Crystal record: Ta3Si4 (I4/mmm)

Ta3Si4 was derived from W3Si4 (I4/mmm) by replacing W by Ta.

How was it computed?
The DFT code relaxed the cell in r2SCAN, with the DFT code's soft PAW datasets, plane waves to 500 eV, Gaussian smearing of 0.1 eV. A copy was also relaxed with the hybrid HSE06 and PBEsol.

Computing times, on virtual CPUs of a shared AMD EPYC server
Method | k-points | One run
r2SCAN | 12×12×12 | 89 s on 1 CPU
PBEsol | 12×12×12 | 48 s on 1 CPU
r2SCAN+rVV10+SOC | 12×12×12 | 65 s on 2 CPUs
HISS+SOC | 10×10×10 | 4.1 min on 16 CPUs
HSE06 | 10×10×10 | 40 s on 12 CPUs
One run is the wall time to compute the 7-atom cell from scratch, at fixed geometry with those k-points, plus any analysis of its bands, orbitals and charges, which differs between methods.

The resistivity is only the part that phonons cause in a perfect, ordered crystal, by the Boltzmann equation with harmonic phonons and no thermal expansion. In tests, half of 74 compounds measured 1.1 to 2 times r2SCAN's value, or 1.2 to 2.1 times PBEsol's, in part from their defects. A quarter measured more, carbides often several times as much, and a few about a third less than was computed. Spin-orbit coupling is left out, and can matter with Ta: in tests with Ta, W, Re, Ir and Pt, leaving it out put the resistivity 4 to 36% low. The mean over directions is the inverse of the mean conductivity, and is near a polycrystal's value. HSE06 tends to make a metal's bands too wide and its moments too large, so a GGA is often nearer to measurement.

Where are the atoms?
Tetragonal, I4/mmm (No. 139), with a = 3.316 Å, c = 19.265 Å
Si 4e (0, 0, 0.1411), 4e (0, 0, 0.4298)
Ta 2a (0, 0, 0), 4e (0, 0, 0.2899)

What does the calculation predict?
Property | Method and value
Formation energy (eV/atom) | r2SCAN gives −0.332, HSE06 gives −0.399, PBEsol gives −0.438
Volume per atom (Å³) | r2SCAN gives 15.13, HSE06 gives 15.11, PBEsol gives 14.98
Resistivity from phonons at 300 K (mean over directions), in μΩ cm | r2SCAN gives 15.4, PBEsol gives 15.1
Bulk modulus (GPa) | PBEsol gives 194

It has no band gap in r2SCAN, and the states at the Fermi level are mainly Ta d. It has none in HISS+SOC or HSE06 either.

What is known of its stability?
At 0 K, r2SCAN finds no imaginary vibration in a supercell of 448 atoms.